Relaxed structures: CaSn4Se5

One point defect at a time was put into CaSn4Se5: Se vacancy (site 1 of 3); Sn vacancy (site 2 of 2). The perfect cell has 30 atoms. Its lattice was held, and the atoms relaxed.

CaSn4Se5 (Immm), relaxed in r2SCAN (our DFT code):
{"group": "Immm", "cell": {"a": 4.254, "b": 6.011, "c": 21.318}, "sites": [["Ca", "2a", 0, 0, 0], ["Se", "2d", 0, 0.5, 0], ["Se", "4j", 0, 0.5, 0.2003], ["Se", "4j", 0, 0.5, 0.4025], ["Sn", "4i", 0, 0, 0.2008], ["Sn", "4i", 0, 0, 0.4008]]}

CaSn4Se5 (Immm), relaxed in PBEsol (our DFT code):
{"group": "Immm", "cell": {"a": 4.204, "b": 5.944, "c": 21.082}, "sites": [["Ca", "2a", 0, 0, 0], ["Se", "2d", 0, 0.5, 0], ["Se", "4j", 0, 0.5, 0.2], ["Se", "4j", 0, 0.5, 0.4022], ["Sn", "4i", 0, 0, 0.2007], ["Sn", "4i", 0, 0, 0.4008]]}

CaSn4Se5 (Immm), relaxed in r2SCAN+rVV10 (our DFT code):
{"group": "Immm", "cell": {"a": 4.23, "b": 5.98, "c": 21.209}, "sites": [["Ca", "2a", 0, 0, 0], ["Se", "2d", 0, 0.5, 0], ["Se", "4j", 0, 0.5, 0.2003], ["Se", "4j", 0, 0.5, 0.4024], ["Sn", "4i", 0, 0, 0.2008], ["Sn", "4i", 0, 0, 0.4008]]}

CaSn4Se5 (Immm), relaxed in LDA (CP2K):
{"group": "Immm", "cell": {"a": 4.171, "b": 5.893, "c": 20.899}, "sites": [["Ca", "2a", 0, 0, 0], ["Se", "2d", 0, 0.5, 0], ["Se", "4j", 0, 0.5, 0.2], ["Se", "4j", 0, 0.5, 0.4021], ["Sn", "4i", 0, 0, 0.2008], ["Sn", "4i", 0, 0, 0.4007]]}

A neutral Se vacancy (site 1 of 3) in CaSn4Se5 (Immm), 30-atom cell, relaxed in r2SCAN (our DFT code):
{"group": "C2/m", "cell": {"a": 7.364, "b": 21.318, "c": 10.417, "beta": 90.04}, "sites": [["Ca", "2c", 0, 0, 0.5], ["Ca", "4i", 0.1521, 0.5, 0.8282], ["Se", "4g", 0, 0.2003, 0], ["Se", "4g", 0, 0.4032, 0], ["Se", "4i", 0.1747, 0.5, 0.3299], ["Se", "8j", 0.1668, 0.301, 0.333], ["Se", "8j", 0.1691, 0.0966, 0.3297], ["Sn", "4h", 0, 0.2044, 0.5], ["Sn", "4h", 0, 0.3993, 0.5], ["Sn", "8j", 0.1508, 0.093, 0.8434], ["Sn", "8j", 0.1647, 0.2997, 0.8344]]}

A neutral Se vacancy (site 1 of 3) in CaSn4Se5 (Immm), 30-atom cell, relaxed in PBEsol (our DFT code):
{"group": "C2/m", "cell": {"a": 7.281, "b": 21.082, "c": 10.298, "beta": 90.02}, "sites": [["Ca", "2c", 0, 0, 0.5], ["Ca", "4i", 0.1571, 0.5, 0.8287], ["Se", "4g", 0, 0.1998, 0], ["Se", "4g", 0, 0.4035, 0], ["Se", "4i", 0.1704, 0.5, 0.3313], ["Se", "8j", 0.1673, 0.0977, 0.3316], ["Se", "8j", 0.1704, 0.3023, 0.3299], ["Sn", "4h", 0, 0.2034, 0.5], ["Sn", "4h", 0, 0.4, 0.5], ["Sn", "8j", 0.1545, 0.0942, 0.8428], ["Sn", "8j", 0.1641, 0.2995, 0.8341]]}

A neutral Se vacancy (site 1 of 3) in CaSn4Se5 (Immm), 30-atom cell, relaxed in r2SCAN+rVV10 (our DFT code):
{"group": "C2/m", "cell": {"a": 7.325, "b": 21.209, "c": 10.361, "beta": 90.03}, "sites": [["Ca", "2c", 0, 0, 0.5], ["Ca", "4i", 0.1563, 0.5, 0.8293], ["Se", "4g", 0, 0.2002, 0], ["Se", "4g", 0, 0.4033, 0], ["Se", "4i", 0.1723, 0.5, 0.3302], ["Se", "8j", 0.1681, 0.0971, 0.3308], ["Se", "8j", 0.1684, 0.3016, 0.3316], ["Sn", "4h", 0, 0.2039, 0.5], ["Sn", "4h", 0, 0.3996, 0.5], ["Sn", "8j", 0.1519, 0.0931, 0.8439], ["Sn", "8j", 0.1641, 0.2994, 0.8342]]}

A neutral Se vacancy (site 1 of 3) in CaSn4Se5 (Immm), 30-atom cell, relaxed in LDA (CP2K):
{"group": "C2/m", "cell": {"a": 7.22, "b": 20.899, "c": 10.213, "beta": 90.05}, "sites": [["Ca", "2c", 0, 0, 0.5], ["Ca", "4i", 0.1587, 0.5, 0.8295], ["Se", "4g", 0, 0.1999, 0], ["Se", "4g", 0, 0.4033, 0], ["Se", "4i", 0.1699, 0.5, 0.3311], ["Se", "8j", 0.1675, 0.0977, 0.3316], ["Se", "8j", 0.1699, 0.3021, 0.3303], ["Sn", "4h", 0, 0.2035, 0.5], ["Sn", "4h", 0, 0.3999, 0.5], ["Sn", "8j", 0.1545, 0.0941, 0.8429], ["Sn", "8j", 0.1643, 0.2994, 0.834]]}

A neutral Sn vacancy (site 2 of 2) in CaSn4Se5 (Immm), 30-atom cell, relaxed in r2SCAN (our DFT code):
29
Lattice="4.2539 6.0113 0 8.5079 -6.0113 0 -2.127 -3.0056 -10.6591" pbc="T T T"
Ca 6.381 -3.006 -10.656
Se 6.477 -6.005 -10.611
Se 6.285 -0.007 -10.611
Se 0 -3.006 -8.658
Sn 8.42 -6.056 -8.594
Se 4.243 -3.003 -8.572
Se 8.519 -3.009 -8.572
Sn 4.341 0.045 -8.594
Sn 4.254 -6.011 -8.545
Se 6.361 -5.995 -6.473
Se 6.4 -0.017 -6.473
Sn 2.189 -2.993 -6.316
Sn 6.381 -3.006 -6.26
Sn 10.573 -3.018 -6.316
Se 2.127 0 -6.291
Se 4.244 -3.01 -4.305
Se 8.517 -3.001 -4.305
Sn 0.051 0.013 -4.256
Sn 4.203 -0.013 -4.256
Se 4.254 3.006 -4.254
Sn 8.508 0 -4.128
Se 2.127 0 -2.159
Sn 10.607 -2.932 -2.082
Se 10.587 -0.102 -2.112
Se 6.429 0.102 -2.112
Sn 6.409 2.932 -2.082
Se 4.254 3.006 -0.107
Ca 8.491 -5.985 -0.032
Ca 4.271 -0.026 -0.032

A neutral Sn vacancy (site 2 of 2) in CaSn4Se5 (Immm), 30-atom cell, relaxed in PBEsol (our DFT code):
29
Lattice="4.2045 5.9442 0 8.409 -5.9442 0 -2.1022 -2.9721 -10.5411" pbc="T T T"
Se 6.37 -5.934 -10.497
Se 6.243 -0.01 -10.497
Sn 8.364 -5.978 -8.493
Sn 4.205 -5.944 -8.49
Se 0 -2.972 -8.53
Se 4.21 -2.964 -8.463
Se 8.404 -2.98 -8.463
Sn 4.249 0.034 -8.493
Se 6.283 -5.931 -6.363
Se 6.33 -0.013 -6.363
Sn 2.143 -2.955 -6.256
Sn 10.47 -2.989 -6.256
Se 2.102 0 -6.269
Sn 6.307 -2.972 -6.223
Sn 8.419 -5.921 -4.204
Se 4.187 -2.98 -4.231
Se 8.427 -2.964 -4.231
Sn 4.195 -0.023 -4.204
Sn 8.409 0 -4.157
Se 4.205 2.972 -4.187
Sn 10.471 -2.92 -2.073
Se 10.492 -0.088 -2.109
Se 2.102 0 -2.121
Se 6.326 0.088 -2.109
Sn 6.347 2.92 -2.073
Ca 8.393 -5.916 -0.029
Ca 4.22 -0.028 -0.029
Ca 8.409 0 -0.026
Se 4.204 2.972 -0.043

A neutral Sn vacancy (site 2 of 2) in CaSn4Se5 (Immm), 30-atom cell, relaxed in r2SCAN+rVV10 (our DFT code):
29
Lattice="4.2303 5.9798 0 8.4607 -5.9798 0 -2.1152 -2.9899 -10.6047" pbc="T T T"
Se 6.42 -5.97 -10.562
Se 6.271 -0.009 -10.562
Sn 8.393 -6.02 -8.551
Se 0 -2.99 -8.599
Sn 4.298 0.04 -8.551
Sn 4.23 -5.98 -8.52
Se 4.228 -2.984 -8.524
Se 8.463 -2.996 -8.524
Se 6.324 -5.965 -6.419
Se 6.367 -0.014 -6.419
Sn 2.17 -2.972 -6.286
Sn 10.521 -3.007 -6.286
Se 2.115 0 -6.279
Sn 6.346 -2.99 -6.241
Se 4.223 -2.996 -4.263
Se 8.468 -2.984 -4.263
Sn 0.028 0.019 -4.23
Sn 4.202 -0.019 -4.23
Se 4.23 2.99 -4.223
Sn 8.461 0 -4.147
Sn 10.539 -2.919 -2.079
Se 10.543 -0.082 -2.114
Se 2.115 0 -2.143
Se 6.379 0.082 -2.114
Sn 6.382 2.919 -2.079
Se 4.23 2.99 -0.07
Ca 8.444 -5.952 -0.034
Ca 4.247 -0.028 -0.034
Ca 8.461 0 -0.012

A neutral Sn vacancy (site 2 of 2) in CaSn4Se5 (Immm), 30-atom cell, relaxed in LDA (CP2K):
29
Lattice="4.1707 5.8931 0 8.3415 -5.8931 0 -2.0854 -2.9465 -10.4497" pbc="T T T"
Se 6.319 -5.883 -10.409
Se 6.193 -0.01 -10.409
Se 0 -2.947 -8.451
Sn 4.171 -5.893 -8.404
Sn 8.287 -5.929 -8.423
Se 8.34 -2.955 -8.392
Se 4.172 -2.939 -8.392
Sn 4.225 0.036 -8.423
Se 6.235 -5.881 -6.307
Se 6.277 -0.012 -6.307
Sn 10.379 -2.964 -6.196
Sn 2.133 -2.929 -6.196
Sn 6.256 -2.947 -6.17
Se 2.085 0 -6.215
Se 4.155 -2.953 -4.2
Se 8.357 -2.94 -4.2
Sn 0.021 0.02 -4.168
Sn 4.15 -0.02 -4.168
Se 4.171 2.947 -4.159
Sn 8.341 0 -4.12
Sn 10.394 -2.88 -2.056
Se 10.408 -0.076 -2.087
Se 2.085 0 -2.102
Se 6.275 0.076 -2.087
Sn 6.289 2.88 -2.056
Ca 8.329 -5.866 -0.028
Ca 4.183 -0.027 -0.028
Ca 8.341 0 -0.022
Se 4.171 2.947 -0.045
